Trigonal TiV3In2B2 from first principles

This crystal was built from TiV3In2C2 (P3m1) by replacing C by B.

Method
Structure relaxed by r2SCAN in our DFT code. Also run on that structure: RPA@r2SCAN (VASP). Relaxed separately: the hybrid HSE06 (our DFT code) and PBEsol (our DFT code).

Computing times, on virtual CPUs of a shared AMD EPYC server
Method | k-points | One run
r2SCAN (our DFT code) | 15×15×3 | 71 s on 1 CPU
PBEsol (our DFT code) | 15×15×3 | 51 s on 1 CPU
MVS (VASP) | 15×15×3 | not given
r2SCAN+D3(BJ) (our DFT code) | 15×15×3 | 47 s on 1 CPU
HSE06 (our DFT code) | 12×12×3 | 76 s on 6 CPUs
RPA@r2SCAN (VASP) | n/a | not given
One run is the wall time to compute the 8-atom cell from scratch, at fixed geometry with those k-points, plus any analysis of its bands, orbitals and charges, which differs between methods. The RPA's time for a cell covers about twenty starts of its program, on the primitive cell and several k-meshes, which count as one run.

The RPA's numerical error is about 5 meV per atom in a crystal with a clear gap and 15 in one without, or at times three times that, so it doesn't resolve smaller differences. HSE06 tends to make a metal's bands too wide and its moments too large, so a GGA is often nearer to measurement. The density of states is a broadened average over interpolated bands, and can be 20% or more from the value at the Fermi level itself.

Structure
{"space_group": "P3m1 (No. 156)", "abc_angstrom": [3.115, 3.115, 13.768], "angles": [90, 90, 120], "sites": [["B", "1c", 0.6667, 0.3333, 0.4238], ["B", "1c", 0.6667, 0.3333, 0.9125], ["Ti", "1a", 0, 0, 0.0022], ["V", "1a", 0, 0, 0.3472], ["V", "1b", 0.3333, 0.6667, 0.5007], ["V", "1b", 0.3333, 0.6667, 0.8357], ["In", "1a", 0, 0, 0.6684], ["In", "1b", 0.3333, 0.6667, 0.1786]]}

Properties
Method | Formation energy (eV/atom) | Volume per atom (Å³) | Density of states at E_F (states/eV per atom)
r2SCAN | −0.339 | 14.47 | 0.44
HSE06 | −0.366 | 14.28 | 0.24
PBEsol | −0.304 | 14.16 | 0.48
RPA@r2SCAN | −0.296 | n/a | n/a

It has no band gap in r2SCAN, and the states at the Fermi level are mainly V d. It has none in HSE06 either.

Stability
At 0 K, the machine-learned potential SevenNet-0 finds no imaginary vibration in a supercell of 32 atoms.